Relaxed structures: Sn2GeSi2

In Sn2GeSi2, one Ge atom in 6 was replaced by Al, As or Sb. All runs used one cell of 30 atoms, in which the atoms and the lattice relaxed.

Sn2GeSi2 (C2/m), relaxed in PBEsol:
{"group": "C2/m", "cell": {"a": 7.21, "b": 4.163, "c": 17.453, "beta": 97.93}, "sites": [["Ge", "4i", 0.1208, 0, 0.3625], ["Si", "4i", 0.0746, 0, 0.2238], ["Si", "4i", 0.2289, 0.5, 0.1866], ["Sn", "4i", 0.0272, 0.5, 0.5815], ["Sn", "4i", 0.179, 0.5, 0.037]]}

Al substituting for Ge in Sn2GeSi2 (C2/m), 1 in 6, relaxed in PBEsol:
30
Lattice="-0.0024 -7.1916 0.0004 -6.2245 3.5937 -0.0007 2.0734 -1.1971 -17.4086" pbc="T T T"
Sn -4.131 -0.013 -16.752
Sn -2.078 -3.573 -16.74
Sn -0.021 -0.011 -16.74
Si -2.078 -3.591 -14.152
Si -4.147 -0.003 -14.167
Si -0.006 -0.002 -14.152
Si 0.002 -4.792 -13.503
Si -2.081 -1.196 -13.488
Si -4.15 2.391 -13.503
Ge 0.013 -4.785 -11.107
Ge -2.092 -1.19 -11.095
Ge -4.151 2.379 -11.108
Sn -2.058 -5.979 -10.114
Sn -4.154 -2.422 -10.114
Sn -0.019 -2.387 -10.115
Sn -4.154 -2.381 -7.309
Sn 0.015 -2.407 -7.31
Sn -2.091 1.191 -7.309
Ge -2.076 -3.595 -6.347
Al -4.15 -0.002 -6.267
Ge -0.001 -0.001 -6.347
Si -2.077 -3.595 -3.934
Si -0.001 0 -3.934
Si -4.151 -0.001 -3.846
Si -4.152 -4.792 -3.242
Si -0.004 -4.797 -3.242
Si -2.074 -1.2 -3.241
Sn -4.15 -4.765 -0.652
Sn -0.027 -4.812 -0.652
Sn -2.053 -1.212 -0.651

Al substituting for Ge in Sn2GeSi2 (C2/m), 1 in 6, relaxed in r2SCAN:
30
Lattice="0.0002 -7.2163 -0.0002 -6.2498 3.6083 0.0005 2.0843 -1.2034 -17.448" pbc="T T T"
Sn -2.082 -3.593 -16.789
Sn -4.151 -0.009 -16.798
Sn -0.012 -0.009 -16.789
Si -2.083 -3.604 -14.194
Si -4.162 -0.002 -14.206
Si -0.003 -0.002 -14.194
Si 0.005 -4.809 -13.52
Si -2.087 -1.2 -13.509
Si -4.166 2.4 -13.52
Ge 0.014 -4.804 -11.124
Ge -2.096 -1.196 -11.115
Ge -4.166 2.39 -11.123
Sn -2.064 -6.002 -10.138
Sn -4.167 -2.428 -10.137
Sn -0.016 -2.396 -10.138
Sn -4.167 -2.393 -7.32
Sn 0.012 -2.412 -7.321
Sn -2.094 1.197 -7.32
Ge -2.083 -3.607 -6.366
Ge 0 -0.001 -6.366
Al -4.166 0 -6.303
Si -2.083 -3.608 -3.952
Si 0 0 -3.952
Si -4.166 0 -3.877
Si -4.166 -4.81 -3.239
Si 0 -4.812 -3.239
Si -2.084 -1.202 -3.238
Sn -4.164 -4.789 -0.643
Sn -0.018 -4.824 -0.643
Sn -2.066 -1.212 -0.643

As substituting for Ge in Sn2GeSi2 (C2/m), 1 in 6, relaxed in PBEsol:
30
Lattice="0.0007 -7.2127 -0.0021 -6.2475 3.607 0.0043 2.0913 -1.2074 -17.2828" pbc="T T T"
Sn 0.018 -7.213 -16.656
Sn -2.073 -3.622 -16.654
Sn -4.165 0.001 -16.647
Si 0.01 -7.216 -14.07
Si -2.074 -3.613 -14.068
Si -4.159 -0.003 -14.06
Si -4.158 -4.81 -13.438
Si 0.005 -4.813 -13.44
Si -2.074 -1.207 -13.444
Ge -4.157 -4.801 -11.035
Ge -0.002 -4.818 -11.037
Ge -2.066 -1.211 -11.04
Sn -4.156 -2.392 -10.074
Sn 0.02 -2.415 -10.077
Sn -2.088 1.19 -10.074
Sn -2.043 -5.99 -7.251
Sn -0.036 -2.383 -7.252
Sn -4.163 -2.448 -7.249
Ge -2.08 -3.607 -6.201
As -4.163 0 -6.24
Ge 0.002 -0.001 -6.201
Si -2.079 -3.607 -3.809
Si -4.162 -0.001 -3.81
Si 0.003 -0.002 -3.809
Si -4.162 -4.805 -3.222
Si -0.001 -4.812 -3.224
Si -2.076 -1.206 -3.221
Sn 0.012 -4.8 -0.638
Sn -2.094 -1.195 -0.636
Sn -4.167 2.391 -0.634

As substituting for Ge in Sn2GeSi2 (C2/m), 1 in 6, relaxed in r2SCAN:
30
Lattice="0.0013 -7.2477 -0.0018 -6.2787 3.625 0.0035 2.1001 -1.2125 -17.3111" pbc="T T T"
Sn 0.014 -7.249 -16.698
Sn -2.085 -3.634 -16.696
Sn -4.183 0 -16.691
Si 0.009 -7.251 -14.107
Si -2.086 -3.629 -14.105
Si -4.181 -0.002 -14.099
Si -4.179 -4.833 -13.454
Si 0.005 -4.836 -13.456
Si -2.086 -1.212 -13.458
Ge 0 -4.84 -11.05
Ge -2.079 -1.216 -11.052
Ge -4.178 -4.826 -11.049
Sn -4.178 -2.406 -10.095
Sn 0.017 -2.426 -10.097
Sn -2.098 1.197 -10.095
Sn -2.052 -6.018 -7.259
Sn -4.184 -2.46 -7.257
Sn -0.038 -2.394 -7.26
As -4.185 0 -6.253
Ge -2.091 -3.624 -6.219
Ge 0.001 -0.001 -6.219
Si -2.09 -3.624 -3.825
Si -4.184 0 -3.82
Si 0.002 -0.001 -3.825
Si -4.183 -4.827 -3.213
Si -0.003 -4.835 -3.214
Si -2.086 -1.211 -3.212
Sn 0.009 -4.827 -0.622
Sn -2.1 -1.203 -0.62
Sn -4.186 2.407 -0.619

Sb substituting for Ge in Sn2GeSi2 (C2/m), 1 in 6, relaxed in PBEsol:
30
Lattice="-0.0012 -7.2512 -0.0027 -6.278 3.6246 0.0055 2.1039 -1.2147 -17.3593" pbc="T T T"
Sn -2.082 -3.628 -16.716
Sn -4.17 -0.01 -16.721
Sn 0.008 -0.009 -16.716
Si -2.084 -3.63 -14.129
Si -4.175 -0.007 -14.135
Si 0.009 -0.006 -14.129
Si 0.012 -4.837 -13.517
Si -2.088 -1.212 -13.511
Si -4.176 2.407 -13.512
Ge 0.008 -4.839 -11.113
Ge -2.084 -1.214 -11.108
Ge -4.176 2.411 -11.108
Sn -2.082 -6.047 -10.165
Sn -4.177 -2.426 -10.162
Sn 0.009 -2.422 -10.164
Sn -1.944 -5.958 -7.342
Sn -4.185 -2.59 -7.34
Sn -0.147 -2.333 -7.343
Sb -4.183 -0.002 -6.292
Ge -2.09 -3.627 -6.211
Ge 0.003 -0.002 -6.211
Si -2.092 -3.627 -3.807
Si 0.002 -0.001 -3.807
Si -4.184 -0.001 -3.694
Si -4.184 -4.816 -3.191
Si -0.016 -4.845 -3.193
Si -2.075 -1.219 -3.191
Sn -4.185 -4.828 -0.605
Sn -0.006 -4.839 -0.608
Sn -2.091 -1.21 -0.605

Sb substituting for Ge in Sn2GeSi2 (C2/m), 1 in 6, relaxed in r2SCAN:
30
Lattice="-0.0011 -7.2854 -0.0027 -6.3077 3.6418 0.0055 2.1139 -1.2205 -17.3941" pbc="T T T"
Sn -2.092 -3.645 -16.763
Sn -4.19 -0.01 -16.767
Sn 0.007 -0.009 -16.763
Si -2.094 -3.647 -14.169
Si -4.195 -0.007 -14.175
Si 0.008 -0.006 -14.169
Si 0.012 -4.86 -13.537
Si -2.098 -1.217 -13.531
Si -4.196 2.418 -13.531
Ge 0.01 -4.862 -11.13
Ge -2.094 -1.22 -11.125
Ge -4.195 2.421 -11.124
Sn -2.09 -6.075 -10.188
Sn -4.195 -2.439 -10.185
Sn 0.008 -2.433 -10.188
Sn -1.955 -5.986 -7.352
Sn -0.146 -2.344 -7.353
Sn -4.205 -2.6 -7.35
Sb -4.203 -0.002 -6.309
Ge -2.101 -3.644 -6.234
Ge 0.002 -0.001 -6.234
Si -2.101 -3.644 -3.825
Si 0.002 -0.001 -3.825
Si -4.204 -0.002 -3.707
Si -0.017 -4.869 -3.187
Si -4.204 -4.838 -3.184
Si -2.083 -1.226 -3.184
Sn -4.205 -4.85 -0.592
Sn -0.007 -4.861 -0.594
Sn -2.1 -1.216 -0.592
